Relaxed structures: BaSrTi2O6

Biaxial strain was applied to BaSrTi2O6 in the (111) plane. Positive strain is tensile. The atoms and the rest of the lattice relaxed, so that the only stress is the imposed one.

BaSrTi2O6 (Fm-3m), +1% biaxial strain in the (111) plane, relaxed in PBE (VASP):
{"group": "R-3m", "cell": {"a": 5.698, "c": 13.745}, "sites": [["Ba", "3b", 0, 0, 0.5], ["O", "9d", 0, 0.5, 0.5], ["O", "9e", 0, 0.5, 0], ["Sr", "3a", 0, 0, 0], ["Ti", "6c", 0, 0, 0.25]]}

BaSrTi2O6 (Fm-3m), +2% biaxial strain in the (111) plane, relaxed in PBE (VASP):
{"group": "R-3m", "cell": {"a": 5.755, "c": 13.675}, "sites": [["Ba", "3b", 0, 0, 0.5], ["O", "9d", 0, 0.5, 0.5], ["O", "9e", 0, 0.5, 0], ["Sr", "3a", 0, 0, 0], ["Ti", "6c", 0, 0, 0.25]]}

BaSrTi2O6 (Fm-3m), +3% biaxial strain in the (111) plane, relaxed in PBE (VASP):
{"group": "R-3m", "cell": {"a": 5.811, "c": 13.609}, "sites": [["Ba", "3b", 0, 0, 0.5], ["O", "9d", 0, 0.5, 0.5], ["O", "9e", 0, 0.5, 0], ["Sr", "3a", 0, 0, 0], ["Ti", "6c", 0, 0, 0.2499]]}

BaSrTi2O6 (Fm-3m), +3% biaxial strain in the (111) plane, other dimensions held, relaxed in PBE (VASP):
{"group": "R-3m", "cell": {"a": 5.811, "c": 13.819}, "sites": [["Ba", "3b", 0, 0, 0.5], ["O", "9d", 0, 0.5, 0.5], ["O", "9e", 0, 0.5, 0], ["Sr", "3a", 0, 0, 0], ["Ti", "6c", 0, 0, 0.25]]}
